Relaxed structures: ScNbO4

In ScNbO4, one Sc atom in 4 was replaced by V or In. All runs used one cell of 24 atoms, in which the atoms and the lattice relaxed.

V substituting for Sc in ScNbO4 (P2/c), 1 in 4, spin-polarized, relaxed in HSE06:
24
Lattice="-4.6991 0 -5.0829 4.8231 0 -5.0537 4.7611 -5.6583 0.0146" pbc="T T T"
Nb 2.489 -3.856 -8.862
Sc 0.108 -0.993 -8.825
O 3.75 -4.957 -8.029
O 3.504 -2.189 -7.941
O 1.42 -3.416 -7.28
O 1.201 -0.635 -7.073
V 4.839 -4.74 -6.321
Nb 2.495 -1.815 -6.332
O -1.046 -0.635 -5.598
O 3.71 -0.663 -5.507
O 3.51 -3.491 -5.438
O -1.265 -3.416 -5.39
O 1.425 -2.239 -4.733
O 6.173 -2.189 -4.701
O 1.181 -5.002 -4.587
O 5.928 -4.957 -4.613
Nb 2.427 -3.858 -3.794
Sc 0.047 -0.993 -3.846
O 3.673 -5.002 -3.001
O 3.429 -2.239 -2.855
O 1.344 -3.491 -2.15
O 1.144 -0.663 -2.081
Sc 4.777 -4.642 -1.253
Nb 2.36 -1.815 -1.255

V substituting for Sc in ScNbO4 (P2/c), 1 in 4, spin-polarized, relaxed in PBEsol:
24
Lattice="-4.7111 0 -5.0863 4.7977 0 -5.0223 4.7544 -5.6462 0.032" pbc="T T T"
Nb 2.453 -3.855 -8.829
Sc 0.073 -0.979 -8.779
O 3.727 -4.938 -7.965
O 3.481 -2.184 -7.929
O 1.388 -3.403 -7.239
O 1.172 -0.617 -7.03
V 4.809 -4.736 -6.286
Nb 2.482 -1.808 -6.313
O -1.064 -0.617 -5.606
O 3.694 -0.657 -5.453
O 3.508 -3.501 -5.431
O -1.28 -3.403 -5.397
O 1.408 -2.242 -4.706
O 1.163 -5.007 -4.579
O 5.89 -4.938 -4.607
O 6.136 -2.184 -4.643
Sc 0.036 -0.979 -3.857
Nb 2.41 -3.852 -3.775
O 3.656 -5.007 -2.97
O 3.412 -2.242 -2.843
O 1.311 -3.501 -2.118
O 1.126 -0.657 -2.096
Sc 4.765 -4.639 -1.232
Nb 2.337 -1.808 -1.237

V substituting for Sc in ScNbO4 (P2/c), 1 in 4, spin-polarized, relaxed in r2SCAN:
24
Lattice="-4.722 0 -5.107 4.8202 0 -5.0533 4.7711 -5.6707 0.0268" pbc="T T T"
Nb 2.472 -3.874 -8.877
Sc 0.082 -0.993 -8.84
O 3.737 -4.974 -8.035
O 3.5 -2.194 -7.956
O 1.4 -3.42 -7.286
O 1.181 -0.626 -7.085
V 4.832 -4.738 -6.323
Nb 2.484 -1.809 -6.346
O -1.058 -0.626 -5.615
O 3.705 -0.66 -5.5
O 3.519 -3.507 -5.448
O -1.277 -3.42 -5.414
O 1.414 -2.249 -4.738
O 6.165 -2.194 -4.691
O 1.175 -5.024 -4.604
O 5.927 -4.974 -4.612
Sc 0.041 -0.993 -3.86
Nb 2.422 -3.874 -3.797
O 3.669 -5.024 -2.99
O 3.43 -2.249 -2.856
O 1.325 -3.507 -2.146
O 1.139 -0.66 -2.094
Sc 4.783 -4.652 -1.243
Nb 2.361 -1.809 -1.247

V substituting for Sc in ScNbO4 (P2/c), 1 in 4, spin-polarized, relaxed in r2SCAN+D3(BJ):
24
Lattice="-4.7137 0 -5.0936 4.8102 0 -5.0386 4.7619 -5.6504 0.0275" pbc="T T T"
Nb 2.465 -3.865 -8.852
Sc 0.081 -0.994 -8.815
O 3.73 -4.961 -8.008
O 3.495 -2.191 -7.932
O 1.393 -3.402 -7.269
O 1.179 -0.618 -7.067
V 4.822 -4.721 -6.305
Nb 2.48 -1.799 -6.328
O -1.058 -0.618 -5.598
O 3.696 -0.65 -5.479
O 3.514 -3.489 -5.431
O -1.272 -3.402 -5.397
O 1.408 -2.246 -4.726
O 6.15 -2.191 -4.678
O 1.174 -5.013 -4.595
O 5.915 -4.961 -4.602
Sc 0.04 -0.994 -3.851
Nb 2.417 -3.864 -3.786
O 3.66 -5.013 -2.977
O 3.426 -2.246 -2.845
O 1.32 -3.489 -2.14
O 1.138 -0.65 -2.093
Sc 4.774 -4.631 -1.239
Nb 2.354 -1.799 -1.244

In substituting for Sc in ScNbO4 (P2/c), 1 in 4, relaxed in HSE06:
24
Lattice="-4.727 0 -5.0853 4.9077 0 -5.108 4.8173 -5.7085 -0.0113" pbc="T T T"
Nb 2.567 -3.878 -8.925
Sc 0.149 -1.043 -8.941
O 3.811 -5.053 -8.171
O 3.598 -2.247 -7.971
O 1.502 -3.47 -7.319
O 1.277 -0.692 -7.197
In 4.93 -4.685 -6.382
Nb 2.522 -1.82 -6.377
O 3.779 -0.663 -5.602
O -1.051 -0.692 -5.545
O -1.276 -3.47 -5.422
O 3.545 -3.434 -5.41
O 1.45 -2.236 -4.784
O 6.262 -2.247 -4.793
O 6.049 -5.053 -4.593
O 1.219 -5.031 -4.613
Nb 2.476 -3.89 -3.828
Sc 0.077 -1.043 -3.801
O 3.734 -5.031 -3.044
O 3.503 -2.236 -2.873
O 1.408 -3.434 -2.246
O 1.174 -0.663 -2.055
Sc 4.84 -4.671 -1.285
Nb 2.43 -1.82 -1.279

In substituting for Sc in ScNbO4 (P2/c), 1 in 4, relaxed in PBEsol:
24
Lattice="-4.7333 0 -5.08 4.9074 0 -5.0963 4.8204 -5.6975 -0.0082" pbc="T T T"
Nb 2.563 -3.875 -8.908
Sc 0.14 -1.051 -8.935
O 3.809 -5.062 -8.154
O 3.602 -2.249 -7.956
O 1.492 -3.458 -7.302
O 1.27 -0.68 -7.202
In 4.929 -4.677 -6.368
Nb 2.518 -1.808 -6.365
O 3.781 -0.644 -5.586
O -1.052 -0.68 -5.518
O -1.274 -3.458 -5.418
O 3.55 -3.416 -5.399
O 1.442 -2.235 -4.772
O 6.256 -2.249 -4.781
O 6.05 -5.062 -4.583
O 1.211 -5.035 -4.611
Nb 2.475 -3.891 -3.82
Sc 0.077 -1.051 -3.786
O 3.74 -5.035 -3.029
O 3.509 -2.235 -2.868
O 1.401 -3.416 -2.241
O 1.17 -0.644 -2.054
Sc 4.842 -4.654 -1.28
Nb 2.433 -1.808 -1.275

In substituting for Sc in ScNbO4 (P2/c), 1 in 4, relaxed in r2SCAN:
24
Lattice="-4.746 0 -5.0993 4.9189 0 -5.114 4.8324 -5.7159 -0.0074" pbc="T T T"
Sc 0.142 -1.053 -8.962
Nb 2.567 -3.894 -8.94
O 3.816 -5.073 -8.176
O 3.609 -2.255 -7.98
O 1.493 -3.47 -7.335
O 1.274 -0.68 -7.22
In 4.94 -4.689 -6.391
Nb 2.524 -1.811 -6.387
O 3.786 -0.651 -5.603
O -1.058 -0.68 -5.547
O -1.277 -3.47 -5.432
O 3.558 -3.433 -5.416
O 6.272 -2.255 -4.801
O 1.444 -2.242 -4.794
O 1.218 -5.05 -4.628
O 6.065 -5.073 -4.605
Nb 2.481 -3.907 -3.834
Sc 0.074 -1.053 -3.805
O 3.744 -5.05 -3.039
O 3.518 -2.242 -2.874
O 1.404 -3.433 -2.251
O 1.176 -0.651 -2.065
Sc 4.854 -4.669 -1.284
Nb 2.438 -1.811 -1.28

In substituting for Sc in ScNbO4 (P2/c), 1 in 4, relaxed in r2SCAN+D3(BJ):
24
Lattice="-4.7373 0 -5.0843 4.9114 0 -5.1005 4.8243 -5.6924 -0.0081" pbc="T T T"
Nb 2.565 -3.882 -8.916
Sc 0.143 -1.054 -8.938
O 3.809 -5.061 -8.151
O 3.608 -2.251 -7.955
O 1.488 -3.45 -7.317
O 1.274 -0.669 -7.205
In 4.933 -4.664 -6.374
Nb 2.52 -1.798 -6.37
O 3.78 -0.64 -5.585
O -1.056 -0.669 -5.526
O -1.271 -3.45 -5.414
O 3.557 -3.412 -5.397
O 6.259 -2.251 -4.792
O 1.438 -2.239 -4.784
O 6.057 -5.061 -4.596
O 1.217 -5.037 -4.619
Nb 2.477 -3.896 -3.823
Sc 0.075 -1.054 -3.793
O 3.738 -5.037 -3.028
O 3.517 -2.239 -2.863
O 1.398 -3.412 -2.249
O 1.175 -0.64 -2.062
Sc 4.846 -4.645 -1.281
Nb 2.435 -1.798 -1.277
